Be2ZnCd3Te6 (P1)

Be2ZnCd3Te6 was derived from BeZn2Te3 (Imm2; itself made from ZnTe by substitution) by replacing 75% of the Zn by Cd in an ordered pattern.

Structure relaxed by PBEsol in a DFT program.

Computing times, on virtual CPUs of a shared Intel Xeon (Granite Rapids) server
Method | k-points | One run
PBEsol | 4×4×4 | 3.8 min on 2 CPUs
One run is the wall time to compute the 12-atom cell from scratch, at fixed geometry with those k-points, plus any analysis of its bands, orbitals and charges, which differs between methods.

Spin-orbit coupling is left out of the properties listed below, though the crystal holds Te.

The crystal is triclinic (P1). Its primitive cell in fractional coordinates:
a, b, c = 7.483, 7.481, 7.52 Å; α, β, γ = 79.95°, 100.11°, 60.34°
Be 0.7538 0.2528 0.2484
Be 0.2497 0.7479 0.7502
Cd 0.0906 0.5823 0.2515
Cd 0.5883 0.0889 0.7453
Cd 0.4142 0.9114 0.2496
Zn 0.9091 0.411 0.7494
Te 0.7125 0.9877 0.1392
Te 0.193 0.4845 0.6447
Te 0.399 0.6009 0.1029
Te 0.9016 0.1154 0.6049
Te 0.0107 0.2938 0.121
Te 0.5275 0.7734 0.6429

Be has 4 Te at 2.41 to 2.53 Å; Zn has 4 Te at 2.63 to 2.65 Å; Cd has 4 Te at 2.77 to 2.82 Å.

At 0 K, PBEsol finds no imaginary vibration at the zone centre. Its PBEsol energy of mixing from BeZn2Te3 and BeCd2Te3 in the Imm2 structure is +4 meV/atom.

Property | PBEsol
Band gap (eV) | 1.35
Formation energy (eV/atom) | −0.348
Volume per atom (Å³) | 28.58
Mean static permittivity | 11.0
Bulk modulus (GPa) | 48
Harmonic-mean electron mass (m_e) | 0.114
Harmonic-mean hole mass (m_e) | 0.23
Mean electronic permittivity | 8.52
Shear modulus (GPa) | 21
Debye temperature from elasticity (K) | 209

In PBEsol the gap is direct in this ordered cell; the valence edge is mainly Te p; the conduction edge is mainly Cd s and Te s.